Crystal record: MgCdCl4 (C2/m)

The starting structure is that of MgCl2 (R-3m), with 1/2 of the Mg replaced by Cd in one ordered arrangement.

Structure relaxed by PBE+D3(BJ) in the program GPAW. Also run on that structure: the hybrid HSE06 (VASP) and r2SCAN+rVV10 (VASP). Relaxed separately: the machine-learned potential PET-OMAD-S+D3(BJ).

Computing times, on virtual CPUs of a shared server
Method | k-points | One run
PBE+D3(BJ) (GPAW) | 7×7×4 | 2.6 min on 2 CPUs
r2SCAN+rVV10 (VASP) | 7×7×4 | not given
HSE06 (VASP) | 4×4×2 | not given
PET-OMAD-S+D3(BJ) | n/a | under 1 s on 1 CPU
One run is the wall time to compute the 6-atom cell from scratch, at fixed geometry with those k-points, plus any analysis of its bands, orbitals and charges, which differs between methods.

Band gap (eV): PBE+D3(BJ) gives 3.92, HSE06 gives 5.37, r2SCAN+rVV10 gives 4.55
Formation energy (eV/atom): PBE+D3(BJ) gives −1.605, PET-OMAD-S+D3(BJ) gives −1.584
Volume per atom (Å³): PBE+D3(BJ) gives 23.46, PET-OMAD-S+D3(BJ) gives 22.19
Bulk modulus (GPa): PET-OMAD-S+D3(BJ) gives 25
Harmonic-mean electron mass (m_e): PBE+D3(BJ) gives 0.450
Harmonic-mean hole mass (m_e): PBE+D3(BJ) gives 1.46

In PBE+D3(BJ) the gap is indirect; the valence edge is mainly Cl p; the conduction edge is mainly Cd s, Cl s and Cl p.

At 0 K, PBE+D3(BJ) finds no imaginary vibration at the zone centre.

The crystal is monoclinic (C2/m). Its primitive cell in POSCAR format:
MgCdCl4
1.0
5.9201 -1.8611 -0.0747
5.9201 1.8611 -0.0747
-1.1135 0 6.4006
Mg Cl Cd
1 4 1
Direct
0 0 0
0.3809 0.3809 0.1139
0.1231 0.1231 0.3594
0.8769 0.8769 0.6406
0.6191 0.6191 0.8861
0.5 0.5 0.5

Mg has 6 Cl at 2.52 to 2.53 Å; Cd has 6 Cl at 2.63 to 2.64 Å.